Relaxed structures: Zr2HfSiO8

In Zr2HfSiO8, one Hf atom in 4 was replaced by V or Nb. All runs used one cell of 48 atoms, in which the atoms and the lattice relaxed.

V substituting for Hf in Zr2HfSiO8 (Cmmm), 1 in 4, spin-polarized, relaxed in PBE (Quantum ESPRESSO):
{"group": "Fmmm", "cell": {"a": 12.463, "b": 13.284, "c": 13.341}, "sites": [["Hf", "4a", 0, 0, 0], ["Hf", "8c", 0, 0.25, 0.25], ["O", "8h", 0, 0.1426, 0.5], ["O", "8h", 0, 0.1559, 0], ["O", "16k", 0.25, 0.1102, 0.25], ["O", "16m", 0, 0.097, 0.2464], ["O", "16n", 0.1346, 0, 0.4113], ["O", "16n", 0.1409, 0, 0.0919], ["O", "16o", 0.2484, 0.1405, 0], ["O", "32p", 0.1399, 0.2487, 0.3418], ["Si", "8f", 0.25, 0.25, 0.25], ["Si", "8g", 0.2488, 0, 0.5], ["V", "4b", 0, 0, 0.5], ["Zr", "16n", 0.1294, 0, 0.2521], ["Zr", "16o", 0.1297, 0.2463, 0.5]]}

Nb substituting for Hf in Zr2HfSiO8 (Cmmm), 1 in 4, spin-polarized, relaxed in PBE (Quantum ESPRESSO):
{"group": "Fmmm", "cell": {"a": 12.524, "b": 13.345, "c": 13.354}, "sites": [["Hf", "4a", 0, 0, 0], ["Hf", "8c", 0, 0.25, 0.25], ["Nb", "4b", 0, 0, 0.5], ["O", "8i", 0, 0, 0.1544], ["O", "8i", 0, 0, 0.3515], ["O", "16j", 0.25, 0.25, 0.1099], ["O", "16m", 0, 0.2473, 0.0971], ["O", "16n", 0.2487, 0, 0.1412], ["O", "16o", 0.1397, 0.0918, 0], ["O", "16o", 0.1409, 0.0895, 0.5], ["O", "32p", 0.1399, 0.1584, 0.2509], ["Si", "8f", 0.25, 0.25, 0.25], ["Si", "8g", 0.2483, 0, 0], ["Zr", "16n", 0.1305, 0, 0.2504], ["Zr", "16o", 0.1296, 0.2478, 0.5]]}
